Crystal record: Co5Ru3 (P-6m2)

This crystal was modelled from Co5Pd3 (P-6m2; itself made from Co by substitution) by replacing Pd by Ru.

The geometry is from PBE (VASP, 500 eV cutoff) under symmetry constraints. Values from the machine-learned potential PET-OMat-S follow a separate relaxation.

Computing times, on virtual CPUs of a shared server
Method | k-points | One run
PBE (VASP) | 17×17×2 | 3 min on 8 CPUs
PET-OMat-S | n/a | under 1 s on 1 CPU
One run is the wall time to compute the 8-atom cell from scratch, at fixed geometry with those k-points, plus any analysis of its bands, orbitals and charges, which differs between methods.

The density of states is a broadened average over interpolated bands, and can be 20% or more from the value at the Fermi level itself. The spins were started parallel, and another order may lie lower.

The crystal is hexagonal (P-6m2). Its primitive cell in extended XYZ format, in Å:
8
Lattice="0 1.3107 -2.2701 0 1.3107 2.2701 16.4402 0 0" pbc="T T T"
Co 10.185 0 0
Co 12.132 1.311 0.757
Co 4.308 1.311 0.757
Co 6.255 0 0
Co 8.22 1.311 -0.757
Ru 14.268 0 0
Ru 0 1.311 -0.757
Ru 2.172 0 0

Property | PBE | PET-OMat-S
Formation energy (eV/atom) | 0.118 | 0.122
Spin moment per atom (μB) | 1.01 | n/a
Volume per atom (Å³) | 12.23 | 12.23
Bulk modulus (GPa) | n/a | 217
Density of states at E_F (states/eV per atom) | 1.09 | n/a

It has no band gap in PBE, and the states at the Fermi level are mainly Co d and Ru d.

At 0 K, PET-OMat-S finds no imaginary vibration at the zone centre. In PBE it is unstable against its elements.